Relaxed structures: CaMgS2

In CaMgS2, a fraction x of the Mg atoms was replaced by Co. Every composition used one cell of 16 atoms with 4 of these sites, and the atoms and the lattice relaxed.

Ca4Mg3CoS8 (Fmm2), spin-polarized, relaxed in PBEsol (VASP) (doubtful):
{"group": "Fmm2", "cell": {"a": 7.502, "b": 9.51, "c": 18.035}, "sites": [["Ca", "4a", 0, 0, 0.4251], ["Ca", "4a", 0, 0, 0.9199], ["Ca", "8b", 0.25, 0.25, 0.0827], ["Co", "4a", 0, 0, 0.7005], ["Mg", "4a", 0, 0, 0.2042], ["Mg", "8b", 0.25, 0.25, 0.2952], ["S", "4a", 0, 0, 0.0702], ["S", "4a", 0, 0, 0.5768], ["S", "8b", 0.25, 0.25, 0.4313], ["S", "8c", 0, 0.234, 0.7031], ["S", "8d", 0.2374, 0, 0.7895]]}

Ca2MgCoS4 (Pmm2), spin-polarized, relaxed in PBEsol (VASP):
{"group": "Pmm2", "cell": {"a": 3.758, "b": 4.657, "c": 8.869}, "sites": [["Ca", "1a", 0, 0, 0.1514], ["Ca", "1d", 0.5, 0.5, 0.822], ["Co", "1a", 0, 0, 0.5942], ["Mg", "1d", 0.5, 0.5, 0.4073], ["S", "1a", 0, 0, 0.8484], ["S", "1b", 0, 0.5, 0.5862], ["S", "1c", 0.5, 0, 0.4544], ["S", "1d", 0.5, 0.5, 0.1362]]}

Ca4MgCo3S8 (Fmm2), spin-polarized, relaxed in PBEsol (VASP):
{"group": "Fmm2", "cell": {"a": 7.422, "b": 8.902, "c": 17.654}, "sites": [["Ca", "4a", 0, 0, 0.0857], ["Ca", "4a", 0, 0, 0.5937], ["Ca", "8b", 0.25, 0.25, 0.4178], ["Co", "4a", 0, 0, 0.7949], ["Co", "8b", 0.25, 0.25, 0.1995], ["Mg", "4a", 0, 0, 0.3035], ["S", "4a", 0, 0, 0.4364], ["S", "4a", 0, 0, 0.9238], ["S", "8b", 0.25, 0.25, 0.0728], ["S", "8c", 0, 0.2375, 0.7714], ["S", "8d", 0.2394, 0, 0.7195]]}

CaCoS2 (Pmmn), relaxed in r2SCAN (VASP):
{"group": "Pmmn", "origin": 2, "cell": {"a": 3.866, "b": 4.296, "c": 8.651}, "sites": [["Ca", "2a", 0.25, 0.25, 0.8176], ["Co", "2a", 0.25, 0.25, 0.4064], ["S", "2a", 0.25, 0.25, 0.1464], ["S", "2b", 0.25, 0.75, 0.4699]]}

CaCoS2 (Pmmn), relaxed in PBEsol (VASP):
{"group": "Pmmn", "origin": 2, "cell": {"a": 3.841, "b": 4.22, "c": 8.531}, "sites": [["Ca", "2a", 0.25, 0.25, 0.8127], ["Co", "2a", 0.25, 0.25, 0.4016], ["S", "2a", 0.25, 0.25, 0.1426], ["S", "2b", 0.25, 0.75, 0.4747]]}
